Relaxed structures from a DFT study of Y on Zn's site in ZnInGaO4 (R3m)

They can include metastable forms and reference structures, such as a clean host or a free molecule. Learned potentials proposed many of the starting structures, and made any amorphous part.

A periodic cell (Ga9In9O36YZn8, charge +1), relaxed in r2SCAN:
63
Lattice="-4.966 -8.6013 0 4.966 -8.6013 0 -1.6553 -4.7785 8.5883" pbc="T T T"
Zn -0.012 -11.466 0.009
O 1.661 -6.698 0.545
O -0.002 -3.813 0.55
O -0.003 -15.152 0.583
O -1.65 -12.427 0.571
O 1.646 -12.422 0.562
O -3.184 -9.634 0.582
O 0.002 -9.567 0.571
O 3.184 -9.627 0.583
O -1.669 -6.696 0.551
O 0.006 -17.208 2.392
O -1.666 -14.331 2.517
O 1.659 -14.335 2.541
Ga -1.655 -12.424 2.546
Ga 1.644 -12.418 2.519
O -3.305 -11.475 2.52
O -0.008 -11.465 2.503
O 3.312 -11.473 2.536
Ga -0.001 -9.56 2.546
O -1.648 -8.603 2.519
O 1.644 -8.597 2.52
Ga -1.654 -6.698 2.517
Ga 1.658 -6.693 2.522
O 0.004 -5.737 2.502
Ga 0.007 -3.822 2.517
Ga -0.01 -15.256 2.564
Ga -3.272 -9.58 2.582
Ga 3.273 -9.568 2.566
O -1.635 -18.118 4.478
O -3.292 -15.303 4.471
O -0.027 -15.332 4.476
O -4.947 -12.416 4.454
O -1.654 -12.426 4.494
O 1.628 -12.407 4.455
O 0 -9.558 4.495
O -3.334 -9.544 4.497
O -1.652 -6.713 4.455
In 1.635 -14.345 5.439
In 3.31 -11.446 5.444
In 0.019 -5.744 5.449
In -0.003 -17.201 5.611
In -1.665 -14.333 5.558
In -3.314 -11.473 5.552
In -0.008 -11.465 5.556
In -1.654 -8.597 5.555
In 1.648 -8.595 5.559
O -1.663 -4.775 6.458
O -1.667 -16.24 6.632
O -3.339 -13.383 6.606
O 0.018 -13.391 6.595
O -4.987 -10.534 6.608
O -1.668 -10.505 6.621
O 1.673 -10.524 6.596
O -3.304 -7.614 6.61
O -0.011 -7.618 6.606
Zn -3.244 -13.38 8.565
Zn -0.067 -13.378 8.555
Zn -4.934 -10.467 8.565
Zn -1.657 -10.516 8.585
Zn 1.615 -10.463 8.557
Zn -3.336 -7.702 8.568
Zn 0.032 -7.706 8.564
Y -1.648 -4.785 8.579

A periodic cell (Ga25In25O100YZn24, charge +1), relaxed in r2SCAN:
175
Lattice="-8.2766 -4.7785 8.5883 0 9.557 8.5883 -8.2766 4.7785 -8.5883" pbc="T T T"
O -8.275 4.777 -6.199
Ga -9.974 3.798 -6.021
Ga -6.578 3.798 -6.021
Ga -8.276 6.739 -6.022
O -9.913 3.835 -4.11
O -6.642 3.835 -4.111
O -8.278 6.667 -4.11
In -13.245 1.913 -3.051
In -3.313 1.913 -3.053
In -8.279 10.514 -3.051
In -9.933 1.908 -3.037
In -6.623 1.908 -3.036
In -11.592 4.782 -3.037
In -8.278 4.78 -2.989
In -4.964 4.782 -3.036
In -9.937 7.648 -3.037
In -6.619 7.648 -3.038
O -11.591 2.867 -1.985
O -8.278 2.862 -1.974
O -4.965 2.867 -1.985
O -9.939 5.739 -1.974
O -6.617 5.739 -1.974
O -8.278 8.605 -1.985
Zn -11.586 2.869 -0.015
Zn -8.277 2.867 -0.005
Zn -4.968 2.869 -0.014
Zn -9.934 5.736 -0.005
Zn -6.621 5.735 -0.005
Zn -8.277 8.6 -0.015
O -13.259 1.904 0.545
O -9.937 1.912 0.549
O -6.618 1.912 0.549
O -3.296 1.903 0.545
O -11.591 4.777 0.549
O -8.278 4.78 0.548
O -4.965 4.776 0.549
O -6.624 7.65 0.549
O -9.931 7.65 0.549
O -8.278 10.531 0.545
Ga -11.577 -0.956 2.523
Ga -4.976 -0.956 2.523
Ga -8.276 -0.947 2.497
O -13.231 0.003 2.51
O -9.93 0.004 2.498
O -6.622 0.004 2.497
O -3.322 0.003 2.513
Ga -13.241 1.913 2.529
Ga -9.933 1.913 2.52
Ga -6.62 1.913 2.521
Ga -3.311 1.912 2.53
O -14.889 2.876 2.512
O -11.592 2.864 2.495
O -8.276 2.866 2.5
O -4.96 2.864 2.495
O -1.663 2.875 2.512
Ga -14.893 4.788 2.523
Ga -11.586 4.777 2.52
Ga -8.277 4.779 2.52
Ga -4.967 4.777 2.521
Ga -1.66 4.788 2.523
O -13.239 5.734 2.497
O -9.933 5.735 2.5
O -6.62 5.734 2.5
O -3.314 5.733 2.497
Ga -13.236 7.642 2.496
Ga -9.93 7.646 2.52
Ga -6.623 7.645 2.52
Ga -3.317 7.641 2.497
O -11.585 8.598 2.497
O -8.277 8.607 2.495
O -4.969 8.598 2.498
Ga -11.594 10.504 2.523
Ga -8.277 10.511 2.529
Ga -4.96 10.504 2.522
O -9.935 11.456 2.511
O -6.618 11.457 2.51
O -8.278 -0.931 4.447
O -13.224 7.635 4.447
O -3.332 7.634 4.447
O -11.588 -0.956 4.473
O -4.968 -0.956 4.474
O -13.247 1.911 4.477
O -9.936 1.912 4.468
O -6.62 1.913 4.468
O -3.309 1.911 4.478
O -14.901 4.781 4.473
O -11.591 4.777 4.468
O -8.278 4.78 4.466
O -4.966 4.777 4.468
O -1.656 4.781 4.474
O -9.932 7.649 4.468
O -6.624 7.649 4.468
O -11.591 10.514 4.473
O -8.278 10.517 4.477
O -4.966 10.514 4.473
In -8.278 -2.841 5.43
In -14.878 8.59 5.43
In -1.679 8.59 5.43
In -9.934 0.005 5.538
In -6.623 0.004 5.539
In -11.587 2.869 5.541
In -8.279 2.869 5.536
In -4.969 2.869 5.541
In -13.242 5.734 5.538
In -9.933 5.735 5.536
In -6.624 5.735 5.536
In -3.315 5.733 5.539
In -11.587 8.601 5.538
In -8.278 8.6 5.541
In -4.971 8.601 5.538
O -9.915 -1.93 6.588
O -6.643 -1.929 6.588
O -11.586 0.954 6.602
O -8.278 0.951 6.597
O -4.971 0.954 6.602
O -13.245 3.829 6.601
O -9.934 3.824 6.595
O -6.623 3.824 6.595
O -3.311 3.829 6.602
O -14.908 6.718 6.588
O -11.595 6.695 6.597
O -8.279 6.691 6.595
O -4.962 6.694 6.597
O -1.65 6.718 6.588
O -13.271 9.552 6.588
O -9.939 9.557 6.601
O -6.619 9.557 6.602
O -3.286 9.552 6.588
Zn -9.979 -1.835 8.549
Zn -6.577 -1.835 8.55
Zn -14.855 6.613 8.549
Zn -13.154 9.559 8.549
Zn -3.4 9.559 8.548
Zn -11.598 0.965 8.568
Zn -8.277 0.963 8.562
Zn -4.956 0.965 8.568
Zn -13.241 3.809 8.567
Zn -9.933 3.824 8.558
Zn -6.622 3.824 8.558
Zn -3.314 3.81 8.568
Zn -1.699 6.613 8.55
Zn -11.582 6.687 8.562
Zn -8.277 6.691 8.558
Zn -4.972 6.688 8.562
Zn -9.919 9.563 8.567
Zn -6.634 9.562 8.568
O -9.939 0.031 9.139
O -6.615 0.032 9.139
O -11.584 2.87 9.126
O -8.277 2.872 9.121
O -4.971 2.87 9.126
O -13.22 5.713 9.139
O -9.929 5.733 9.121
O -6.625 5.733 9.121
O -3.335 5.713 9.139
O -11.558 8.593 9.139
O -8.277 8.598 9.126
O -4.996 8.593 9.139
O -8.278 -2.715 9.161
O -14.766 8.525 9.158
O -1.788 8.526 9.161
O -8.277 0.949 11.078
Ga -8.277 2.86 11.075
O -9.935 3.821 11.089
O -6.618 3.821 11.088
Ga -9.938 5.738 11.075
Ga -6.615 5.738 11.075
O -11.594 6.694 11.078
O -8.276 6.694 11.088
O -4.96 6.694 11.078
O -8.278 2.847 13.021
O -9.952 5.746 13.02
O -6.605 5.745 13.02
O -8.28 4.781 15.043
Y -8.277 4.778 17.166

A periodic cell (Ga9In9O36YZn8, charge +1), relaxed in HSE06:
63
Lattice="-4.966 -8.6013 0 4.966 -8.6013 0 -1.6553 -4.7785 8.5883" pbc="T T T"
Zn -0.012 -11.464 0.003
Y -4.962 -8.606 0
O 1.662 -6.697 0.548
O -0.003 -15.158 0.583
O -1.652 -12.424 0.572
O 1.646 -12.421 0.57
O -3.194 -9.627 0.584
O 0 -9.563 0.571
O 3.19 -9.624 0.583
O -1.67 -6.695 0.557
O -0.004 -3.811 0.556
O 0.004 -17.207 2.392
O -1.665 -14.331 2.524
O 1.659 -14.335 2.546
Ga -1.655 -12.424 2.545
Ga 1.645 -12.419 2.525
O -3.305 -11.475 2.526
O -0.007 -11.465 2.507
O 3.312 -11.474 2.543
Ga -0.001 -9.559 2.545
O -1.648 -8.604 2.526
O 1.646 -8.597 2.526
Ga -1.653 -6.698 2.521
Ga 1.658 -6.693 2.523
O 0.005 -5.738 2.506
Ga 0.007 -3.823 2.521
Ga -0.008 -15.252 2.565
Ga -3.272 -9.581 2.583
Ga 3.271 -9.572 2.565
O -1.636 -18.124 4.475
O -3.293 -15.302 4.473
O -0.023 -15.328 4.475
O -4.948 -12.418 4.461
O -1.654 -12.427 4.493
O 1.631 -12.411 4.462
O 0.001 -9.56 4.494
O -3.333 -9.546 4.496
O -1.652 -6.711 4.461
In 1.635 -14.346 5.446
In 3.309 -11.448 5.448
In 0.02 -5.746 5.455
In -0.003 -17.202 5.6
In -1.664 -14.335 5.556
In -3.311 -11.472 5.551
In -0.007 -11.466 5.554
In -1.654 -8.601 5.552
In 1.65 -8.596 5.555
O -1.661 -4.776 6.467
O -1.664 -16.242 6.615
O -3.335 -13.382 6.597
O 0.015 -13.39 6.586
O -4.985 -10.53 6.597
O -1.667 -10.507 6.609
O 1.671 -10.521 6.587
O -3.305 -7.621 6.597
O -0.01 -7.624 6.597
Zn -3.248 -13.379 8.563
Zn -0.068 -13.377 8.553
Zn -4.934 -10.463 8.561
Zn -1.658 -10.513 8.582
Zn 1.616 -10.459 8.555
Zn -3.34 -7.702 8.562
Zn 0.03 -7.703 8.562

A periodic cell (Ga9In9O36YZn8, net moment 1 μB), relaxed in HSE06:
63
Lattice="-4.966 -8.6013 0 4.966 -8.6013 0 -1.6553 -4.7785 8.5883" pbc="T T T"
Zn -0.012 -11.463 0
O -1.67 -6.693 0.548
O 1.664 -6.697 0.538
O -0.004 -3.811 0.547
O 0.001 -15.162 0.569
O -1.654 -12.424 0.561
O 1.649 -12.423 0.559
O -3.202 -9.621 0.563
O -0.001 -9.561 0.56
O 3.194 -9.624 0.569
O 0.002 -17.205 2.377
O -1.666 -14.328 2.51
O 1.657 -14.333 2.544
Ga -1.656 -12.422 2.535
Ga 1.642 -12.417 2.516
O -3.307 -11.47 2.512
O -0.009 -11.463 2.488
O 3.31 -11.472 2.539
Ga -0.003 -9.558 2.535
O -1.652 -8.604 2.511
O 1.643 -8.596 2.513
Ga -1.654 -6.697 2.512
Ga 1.658 -6.692 2.515
O 0.003 -5.736 2.495
Ga 0.007 -3.821 2.512
Ga -0.011 -15.253 2.554
Ga -3.277 -9.576 2.569
Ga 3.271 -9.568 2.555
O -1.636 -18.122 4.467
O -3.295 -15.3 4.464
O -0.023 -15.328 4.466
O -4.947 -12.419 4.45
O -1.653 -12.425 4.484
O 1.628 -12.407 4.453
O 0 -9.559 4.483
O -3.335 -9.542 4.484
O -1.65 -6.711 4.451
In 1.638 -14.344 5.44
In 3.31 -11.45 5.444
In -3.312 -11.469 5.547
In -1.654 -8.601 5.548
In 0.018 -5.745 5.454
In -0.005 -17.2 5.604
In -1.663 -14.337 5.554
In -0.006 -11.463 5.557
In 1.651 -8.594 5.553
O -1.66 -4.777 6.467
O -1.665 -16.242 6.617
O -3.335 -13.381 6.589
O 0.018 -13.39 6.58
O -4.986 -10.533 6.591
O -1.666 -10.507 6.606
O 1.674 -10.521 6.582
O -3.302 -7.617 6.591
O -0.01 -7.623 6.59
Zn -0.067 -13.377 8.546
Zn 1.618 -10.459 8.548
Zn -3.25 -13.376 8.554
Zn -4.932 -10.465 8.55
Zn -1.657 -10.513 8.576
Zn -3.337 -7.702 8.553
Zn 0.028 -7.701 8.553
Y -1.656 -4.78 8.577

A periodic cell (Ga9In9O36YZn8, charge +1), relaxed in DD-RSH-CAM:
63
Lattice="-4.966 -8.6013 0 4.966 -8.6013 0 -1.6553 -4.7785 8.5883" pbc="T T T"
Zn -0.011 -11.464 0.006
Y -4.963 -8.605 0.004
O -0.002 -15.165 0.591
O -1.652 -12.424 0.581
O 1.647 -12.422 0.581
O -3.201 -9.622 0.591
O 0 -9.563 0.581
O 3.197 -9.621 0.591
O -1.67 -6.695 0.568
O 1.663 -6.697 0.558
O -0.004 -3.81 0.567
O 0.003 -17.206 2.394
O -1.664 -14.331 2.524
O 1.658 -14.335 2.546
Ga -1.655 -12.424 2.547
Ga 1.645 -12.42 2.53
O -3.305 -11.474 2.526
O -0.007 -11.466 2.508
O 3.311 -11.473 2.543
Ga -0.002 -9.56 2.547
O -1.649 -8.605 2.525
O 1.646 -8.598 2.526
Ga -1.654 -6.697 2.525
Ga 1.658 -6.693 2.526
O 0.004 -5.738 2.506
Ga 0.006 -3.823 2.525
Ga -0.008 -15.252 2.567
Ga -3.272 -9.581 2.584
Ga 3.271 -9.572 2.567
O -1.638 -18.127 4.473
O -3.295 -15.302 4.472
O -0.02 -15.325 4.473
O -4.951 -12.419 4.461
O -1.654 -12.427 4.491
O 1.634 -12.413 4.463
O 0.001 -9.559 4.492
O -3.331 -9.547 4.492
O -1.652 -6.708 4.461
In 1.635 -14.347 5.445
In 3.309 -11.447 5.447
In -1.664 -14.334 5.548
In -3.311 -11.472 5.545
In -0.007 -11.466 5.546
In -1.654 -8.601 5.546
In 1.65 -8.596 5.547
In 0.021 -5.747 5.452
In -0.004 -17.202 5.588
O -1.661 -4.776 6.464
O -1.663 -16.243 6.603
O -3.332 -13.382 6.588
O 0.012 -13.389 6.577
O -4.982 -10.527 6.587
O -1.666 -10.507 6.598
O 1.668 -10.519 6.578
O -3.307 -7.625 6.587
O -0.009 -7.627 6.587
Zn -3.248 -13.38 8.567
Zn -0.068 -13.379 8.558
Zn -4.935 -10.462 8.565
Zn -1.658 -10.513 8.585
Zn 1.618 -10.458 8.559
Zn -3.341 -7.701 8.567
Zn 0.031 -7.702 8.567

A periodic cell (Ga9In9O36YZn8, net moment 1 μB), relaxed in DD-RSH-CAM:
63
Lattice="-4.966 -8.6013 0 4.966 -8.6013 0 -1.6553 -4.7785 8.5883" pbc="T T T"
Zn -0.01 -11.464 0
O 1.664 -6.697 0.549
O 0.001 -15.163 0.579
O -1.653 -12.422 0.571
O 1.649 -12.423 0.572
O -3.205 -9.619 0.574
O -0.001 -9.562 0.571
O 3.197 -9.623 0.579
O -1.671 -6.694 0.56
O -0.004 -3.809 0.559
O 0 -17.204 2.383
O -1.665 -14.328 2.51
O 1.656 -14.333 2.539
Ga -1.656 -12.421 2.539
Ga 1.644 -12.418 2.523
O -3.307 -11.47 2.512
O -0.008 -11.464 2.491
O 3.308 -11.471 2.535
Ga -0.003 -9.558 2.539
O -1.652 -8.604 2.511
O 1.644 -8.597 2.513
Ga -1.655 -6.696 2.517
Ga 1.658 -6.692 2.518
O 0.003 -5.736 2.494
Ga 0.005 -3.821 2.517
Ga -0.009 -15.25 2.559
Ga -3.275 -9.578 2.574
Ga 3.269 -9.57 2.559
O -1.639 -18.124 4.464
O -3.295 -15.3 4.463
O -0.023 -15.324 4.464
O -4.951 -12.42 4.452
O -1.654 -12.424 4.481
O 1.633 -12.411 4.456
O -0.001 -9.559 4.482
O -3.332 -9.545 4.482
O -1.651 -6.706 4.452
In 1.634 -14.346 5.44
In 3.309 -11.445 5.442
In -1.662 -14.333 5.545
In -3.31 -11.47 5.54
In -0.007 -11.465 5.547
In -1.654 -8.601 5.542
In 1.65 -8.597 5.544
In 0.022 -5.747 5.45
In -0.003 -17.201 5.585
O -1.659 -4.777 6.458
O -1.662 -16.243 6.599
O -3.331 -13.381 6.58
O 0.014 -13.389 6.571
O -4.982 -10.528 6.579
O -1.665 -10.507 6.594
O 1.67 -10.52 6.573
O -3.305 -7.624 6.58
O -0.009 -7.627 6.579
Zn -0.069 -13.378 8.55
Zn -3.249 -13.378 8.557
Zn -4.932 -10.461 8.553
Zn -1.658 -10.513 8.579
Zn 1.618 -10.456 8.551
Zn -3.34 -7.702 8.555
Zn 0.029 -7.701 8.557
Y -1.657 -4.78 8.583
